Relaxed structures: La4AuAg2Ga

Films of La4AuAg2Ga with (10-10) faces were cut to different thicknesses. Each has the bulk's composition, and bare surfaces. Indices refer to the conventional cell of the ordered crystal (R-3m). On the cubic axes of the simpler crystal in which Ga and Au aren't told apart, (10-10) is of the type {211}. The in-plane lattice was held at the bulk's, and all atoms relaxed.

The (10-10) surface of La4AuAg2Ga (R-3m), 4.6 Å film, relaxed in r2SCAN:
24
Lattice="26.3462 0 0 0 5.357 0 0 0 16.0431" pbc="T T F"
La 24.779 2.678 6.307
La 11.685 2.678 6.38
La 18.394 2.678 6.453
La 5.339 2.678 6.602
Ag 2.071 2.678 6.68
Ag 15.178 2.678 6.76
Ga 21.815 2.678 7.075
Au 8.752 2.678 7.171
La 14.384 0 7.846
Ag 23.935 0 7.899
La 0.994 0 8.045
Ga 4.391 0 8.022
La 7.788 0 7.998
Au 17.564 0 8.022
Ag 11.193 0 8.145
La 20.744 0 8.197
Au 0.03 2.678 8.872
Ga 13.313 2.678 8.968
Ag 19.95 2.678 9.283
La 3.443 2.678 9.442
Ag 6.711 2.678 9.363
La 16.734 2.678 9.59
La 10.349 2.678 9.736
La 23.443 2.678 9.663

The (10-10) surface of La4AuAg2Ga (R-3m), 4.6 Å film, relaxed in PBEsol:
24
Lattice="25.9424 0 0 0 5.2708 0 0 0 16.0431" pbc="T T F"
La 11.543 2.635 6.423
La 24.511 2.635 6.359
La 18.119 2.635 6.458
La 5.258 2.635 6.564
Ag 2.08 2.635 6.766
Ag 14.964 2.635 6.83
Ga 21.525 2.635 7.016
Au 8.614 2.635 7.099
Ag 23.551 0 7.843
La 14.161 0 7.919
Ga 4.324 0 8.022
La 7.656 0 7.963
Au 17.295 0 8.022
La 0.991 0 8.08
La 20.429 0 8.124
Ag 11.039 0 8.2
Au 0.033 2.635 8.944
Ga 13.065 2.635 9.027
Ag 19.626 2.635 9.213
Ag 6.567 2.635 9.277
La 3.39 2.635 9.479
La 16.471 2.635 9.585
La 23.046 2.635 9.62
La 10.079 2.635 9.684

The (10-10) surface of La4AuAg2Ga (R-3m), 6.1 Å film, relaxed in r2SCAN:
32
Lattice="26.3462 0 0 0 5.357 0 0 0 17.5646" pbc="T T F"
La 5.256 2.678 6.446
Ag 15.096 2.678 6.636
La 24.921 2.678 6.64
Ag 2.092 2.678 6.742
La 11.704 2.678 6.718
Au 8.593 2.678 6.924
La 18.389 2.678 6.934
Ga 21.94 2.678 7.115
La 20.715 0 7.577
La 7.883 0 7.702
La 14.405 0 7.842
La 1.353 0 7.86
Ga 4.637 0 7.964
Ag 23.778 0 8.019
Ag 11.253 0 8.293
Au 17.561 0 8.306
Au 0.003 2.678 9.259
Ag 6.311 2.678 9.272
Ag 20.133 2.678 9.545
Ga 12.927 2.678 9.6
La 3.159 2.678 9.723
La 16.211 2.678 9.705
La 9.681 2.678 9.863
La 23.195 2.678 9.988
Ga 21.97 0 10.449
Au 8.971 0 10.64
La 25.522 0 10.631
La 5.86 0 10.846
Ag 15.472 0 10.823
Ag 2.468 0 10.928
La 18.989 0 10.925
La 12.309 0 11.118

The (10-10) surface of La4AuAg2Ga (R-3m), 6.1 Å film, relaxed in PBEsol:
32
Lattice="25.9424 0 0 0 5.2708 0 0 0 17.5646" pbc="T T F"
La 5.238 2.635 6.441
La 11.543 2.635 6.726
Ag 14.923 2.635 6.688
La 24.605 2.635 6.702
Ag 2.149 2.635 6.815
Au 8.491 2.635 6.927
La 18.199 2.635 6.994
Ga 21.636 2.635 7.209
La 20.3 0 7.554
La 7.747 0 7.731
La 14.129 0 7.843
La 1.308 0 7.906
Ga 4.541 0 7.966
Ag 23.319 0 7.979
Ag 11.056 0 8.317
Au 17.219 0 8.278
Ag 6.239 2.635 9.248
Au 0.076 2.635 9.287
Ga 12.754 2.635 9.599
Ag 19.919 2.635 9.585
La 3.166 2.635 9.722
La 15.987 2.635 9.659
La 9.548 2.635 9.833
La 22.937 2.635 10.011
Ga 21.601 0 10.356
Au 8.804 0 10.638
La 25.038 0 10.57
Ag 15.146 0 10.75
La 5.752 0 10.838
Ag 2.372 0 10.877
La 18.632 0 10.863
La 12.057 0 11.124

The (10-10) surface of La4AuAg2Ga (R-3m), 7.6 Å film, relaxed in r2SCAN:
40
Lattice="26.3462 0 0 0 5.357 0 0 0 19.0862" pbc="T T F"
Ag 1.95 2.678 6.479
La 5.365 2.678 6.496
Ag 15.103 2.678 6.465
La 18.54 2.678 6.46
La 24.751 2.678 6.587
La 11.791 2.678 6.66
Ga 21.687 2.678 6.815
Au 8.599 2.678 6.929
Ga 4.41 0 7.731
La 1.099 0 7.909
La 7.66 0 7.949
La 14.355 0 7.894
La 20.995 0 8.045
Au 17.841 0 8.125
Ag 11.191 0 8.177
Ag 24.302 0 8.18
La 3.247 2.678 9.308
La 16.528 2.678 9.356
Ag 19.859 2.678 9.411
Au 0 2.678 9.543
Ga 13.173 2.678 9.543
Ag 6.487 2.678 9.675
La 9.818 2.678 9.73
La 23.1 2.678 9.778
Ag 2.044 0 10.906
Ag 15.155 0 10.91
La 5.351 0 11.041
Au 8.505 0 10.961
La 18.686 0 11.137
La 11.992 0 11.193
La 25.247 0 11.177
Ga 21.936 0 11.356
Au 17.748 2.678 12.157
Ga 4.659 2.678 12.271
La 14.555 2.678 12.427
La 1.595 2.678 12.499
La 7.806 2.678 12.626
Ag 11.243 2.678 12.621
La 20.981 2.678 12.59
Ag 24.397 2.678 12.607

The (10-10) surface of La4AuAg2Ga (R-3m), 7.6 Å film, relaxed in PBEsol:
40
Lattice="25.9424 0 0 0 5.2708 0 0 0 19.0862" pbc="T T F"
La 5.294 2.635 6.497
Ag 14.857 2.635 6.506
Ag 2.045 2.635 6.57
La 24.649 2.635 6.583
La 11.589 2.635 6.695
La 18.264 2.635 6.692
Au 8.447 2.635 6.949
Ga 21.575 2.635 6.854
Ga 4.439 0 7.91
La 14.127 0 7.875
Ag 23.742 0 7.898
La 1.105 0 8.042
La 7.602 0 8.019
La 20.57 0 7.978
Au 17.439 0 8.097
Ag 11.035 0 8.232
La 3.076 2.635 9.425
La 16.245 2.635 9.359
Au 0 2.635 9.543
Ag 6.201 2.635 9.48
Ga 12.971 2.635 9.543
Ag 19.741 2.635 9.606
La 9.698 2.635 9.727
La 22.867 2.635 9.662
Ag 14.908 0 10.854
Au 8.504 0 10.989
La 24.837 0 11.044
La 5.373 0 11.109
La 18.341 0 11.067
Ag 2.2 0 11.188
La 11.815 0 11.212
Ga 21.503 0 11.176
Au 17.496 2.635 12.137
Ga 4.367 2.635 12.232
La 7.678 2.635 12.394
La 14.353 2.635 12.392
La 1.293 2.635 12.503
Ag 23.897 2.635 12.516
Ag 11.086 2.635 12.58
La 20.649 2.635 12.589
